Sr2SiSe5 (Cm)

Sr2SiSe5 was derived from Ba2SiSe5 (Cm) by replacing Ba by Sr.

PBEsol: plane-wave DFT (our DFT code), gave the structure
HISS: hybrid DFT (our DFT code), relaxed for itself
LDA: plane-wave DFT (GPAW), relaxed for itself

Computing times, on virtual CPUs of a shared AMD EPYC server
Method | k-points | One run
PBEsol (our DFT code) | 5×5×5 | 63 s on 1 CPU
LDA (GPAW) | 5×5×5 | not given
HISS (our DFT code) | 3×3×3 | 2.2 min on 1 CPU
One run is the wall time to compute the 8-atom cell from scratch, at fixed geometry with those k-points, plus any analysis of its bands, orbitals and charges, which differs between methods. Semilocal runs correct the energies, forces and stresses of HISS (our DFT code) for a coarse k-mesh, and a single run's time leaves them out.

HISS is a doubly range-separated hybrid on PBE, with exact exchange only at middle range.

Band gap (eV): PBEsol gives 0.72, HISS gives 2.17, LDA gives 0.62
Formation energy (eV/atom): PBEsol gives −1.122, LDA gives −1.128
Volume per atom (Å³): PBEsol gives 27.28, HISS gives 28.40, LDA gives 26.25
Harmonic-mean electron mass (m_e): PBEsol gives 0.789, LDA gives 0.745
Harmonic-mean hole mass (m_e): PBEsol gives 0.48, HISS gives 0.66, LDA gives 0.42
Highest TO phonon at Γ (cm⁻¹): PBEsol gives 452

In PBEsol the gap is nearly direct; the valence edge is mainly Se p; the conduction edge is mainly Se p. PBEsol in the program GPAW has no result, as its relaxation didn't settle in 14 steps. PBEsol in the program VASP has no result, as its relaxation didn't settle in 14 steps.

At 0 K, PBEsol finds almost no stiffness against one strain.

data_Sr2SiSe5
_symmetry_space_group_name_H-M 'Cm'
_symmetry_Int_Tables_number 8
_cell_length_a 8.026
_cell_length_b 10.134
_cell_length_c 6.65
_cell_angle_alpha 90
_cell_angle_beta 126.19
_cell_angle_gamma 90
loop_
_atom_site_label
_atom_site_fract_x
_atom_site_fract_y
_atom_site_fract_z
Si1 0.869 0 0.3541
Se1 0.7153 0 0.9375
Se2 0.6023 0 0.4072
Se3 0.2789 0 0.0099
Se4 0.0156 0.2009 0.4925
Sr1 0.0035 0.2481 0.0031

Si has 4 Se at 2.26 to 2.37 Å.